Orthorhombic Cd2MgZnTe4 from first principles

This crystal was modelled from CdZnTe2 (I-42d) by replacing 50% of the Zn by Mg in an ordered pattern, then rearranging the Zn and Cd atoms into a pattern of space group Aem2.

How was it computed?
The geometry is from PBE (VASP, 450 eV cutoff) under symmetry constraints. Single-point runs followed with the hybrid HSE06@PBE (GPAW). Values from the machine-learned potential PET-OMat-S follow a separate relaxation.

Computing times, on virtual CPUs of a shared server
Method | k-points | One run
PBE (VASP) | 3×3×3 | not given
HSE06@PBE (GPAW) | 2×2×2 | 3 min on 6 CPUs
PET-OMat-S | n/a | under 1 s on 1 CPU
One run is the wall time to compute the 16-atom cell from scratch, at fixed geometry with those k-points, plus any analysis of its bands, orbitals and charges, which differs between methods.

Spin-orbit coupling is left out of the properties listed below, though the crystal holds Te.

What does the calculation predict?
Method | Band gap (eV) | Formation energy (eV/atom) | Volume per atom (Å³) | Bulk modulus (GPa)
PBE | 1.07 | −0.554 | 34.01 | n/a
HSE06@PBE | 1.79 | n/a | n/a | n/a
PET-OMat-S | n/a | −0.564 | 34.08 | 36

In PBE the gap is direct in this ordered cell; the valence edge is mainly Te p; the conduction edge is mainly Te s, Cd s and Zn s.

What is known of its stability?
At 0 K, PET-OMat-S finds no imaginary vibration in a supercell of 64 atoms. In PBE another ordering, of space group C2, lies 3 meV/atom lower.

Where are the atoms?
The crystal is orthorhombic (Aem2). Its primitive cell in POSCAR format:
Cd2MgZnTe4
1.0
3.2315 3.2315 -6.4953
-3.2315 -3.2315 -6.4953
-6.4813 6.4813 0
Mg Zn Cd Te
2 2 4 8
Direct
0.4998 0.9998 0.7585
0.9998 0.4998 0.2415
0.999 0.999 0
0.499 0.499 0
0.5001 0.5001 0.5
0.9998 0.4998 0.7595
0.4998 0.9998 0.2405
0.0001 0.0001 0.5
0.3812 0.8812 0.503
0.8626 0.3626 0.0036
0.3626 0.8626 0.9964
0.8812 0.3812 0.497
0.8754 0.8821 0.7617
0.3754 0.3821 0.2383
0.3821 0.3754 0.7617
0.8821 0.8754 0.2383